Crystal record: Mn2NF2Cl (Pmmm)

Mn2NF2Cl was derived from Ti2NF2Br (Pmmm; itself made from TiOF by substitution) by replacing Br by Cl, then replacing Ti by Mn.

How was it computed?
The geometry is from PBEsol (VASP, 520 eV cutoff) under symmetry constraints. Values from the machine-learned potential SevenNet-0 follow a separate relaxation.

Computing times, on virtual CPUs of a shared server
Method | k-points | One run
PBEsol (VASP) | 12×9×5 | 3 min on 2 CPUs
SevenNet-0 | n/a | under 1 s on 1 CPU
One run is the wall time to compute the 6-atom cell from scratch, at fixed geometry with those k-points, plus any analysis of its bands, orbitals and charges, which differs between methods.

The density of states is a broadened average over interpolated bands, and can be 20% or more from the value at the Fermi level itself. PBEsol often misses the gap of magnetic compounds like this one. The formation energy's elemental references include antiferromagnetic fcc Mn. Bulk Mn2NF2Cl was computed with parallel spins. At its relaxed geometry under PBEsol, the lower of two antiparallel starts ends about 45 meV per magnetic atom lower, so the moment, gap and stability given are not the ground state's.

Where are the atoms?
data_Mn2NF2Cl
_symmetry_space_group_name_H-M 'Pmmm'
_symmetry_Int_Tables_number 47
_cell_length_a 2.954
_cell_length_b 3.846
_cell_length_c 6.495
_cell_angle_alpha 90
_cell_angle_beta 90
_cell_angle_gamma 90
loop_
_atom_site_label
_atom_site_fract_x
_atom_site_fract_y
_atom_site_fract_z
N1 0.5 0 0
F1 0 0.5 0.2225
Mn1 0 0 0.1907
Cl1 0.5 0 0.5

What does the calculation predict?
Method | Formation energy (eV/atom) | Spin moment per atom (μB) | Volume per atom (Å³) | Density of states at E_F (states/eV per atom)
PBEsol | −1.231 | 1.05 | 12.30 | 0.53
SevenNet-0 | n/a | n/a | 13.89 | n/a

It has no band gap in PBEsol, and the states at the Fermi level are mainly Mn d.

What is known of its stability?
At 0 K, SevenNet-0 finds it unstable, with imaginary vibration at the zone centre (down to 39i cm⁻¹).